Orthorhombic Cs3RbOI2 from first principles

This crystal was modelled from Rb4OBr2 (I4/mmm) by replacing 75% of the Rb by Cs in an ordered pattern, then replacing Br by I.

Method
VASP relaxed the cell in HSE06, with PBE PAW potentials (O, Rb_sv, I_GW, Cs_sv), a 520 eV cutoff, Gaussian smearing of 0.02 eV, 25% exact exchange screened at 0.2 1/Å, and energies, forces and stresses corrected to twice the k-points along each axis by r2SCAN's change. A copy was also relaxed with r2SCAN (VASP) and the machine-learned potential MACE-MPA-0.

Computing times, on virtual CPUs of a shared Intel Xeon server
Method | k-points | One run
HSE06 (VASP) | 3×3×3 | not given
r2SCAN (VASP) | 4×4×4 | not given
TPSS (Quantum ESPRESSO) | 4×4×4 | 12 min on 8 CPUs
TASK (GPAW) | 4×4×4 | not given
DSH (VASP) | 3×3×3 | not given
MACE-MPA-0 | n/a | under 1 s on 1 CPU
One run is the wall time to compute the 7-atom cell from scratch, at fixed geometry with those k-points, plus any analysis of its bands, orbitals and charges, which differs between methods. One run of DSH (VASP) leaves out the run for its permittivity. Semilocal runs correct the energies, forces and stresses of HSE06 (VASP) for a coarse k-mesh, and a single run's time leaves them out.

Spin-orbit coupling is left out of the properties listed below, though the crystal holds I. The formation energy's elemental references include the I2 molecule. The HSE06 k-mesh is coarse, which can put its gap about 0.05 eV off.

Structure
The crystal is orthorhombic, Immm (No. 71), with a = 5.736 Å, b = 5.908 Å, c = 19.153 Å. Its sites are O 2a (0, 0, 0); I 4i (0, 0, 0.3600); Cs 2d (0, 1/2, 0), 4i (0, 0, 0.1455); Rb 2b (1/2, 0, 0).

Properties
Property | Method and value
Band gap (eV) | HSE06 gives 1.98, r2SCAN gives 1.24
Formation energy (eV/atom) | HSE06 gives −1.426, r2SCAN gives −1.593, MACE-MPA-0 gives −1.444
Volume per atom (Å³) | HSE06 gives 46.36, r2SCAN gives 45.70, MACE-MPA-0 gives 46.03
Harmonic-mean electron mass (m_e) | r2SCAN gives 0.366

In HSE06 the gap is direct; the valence edge is mainly O p; the conduction edge is mainly I s and Cs s. The hybrid DSH in the program VASP disagrees on the band gap, giving 3.83 eV. TASK in the program GPAW disagrees on the band gap, giving 3.28 eV.

Stability
At 0 K, PBEsol in the program VASP finds no imaginary vibration at the zone centre, though MACE-MPA-0 finds almost no stiffness against one strain.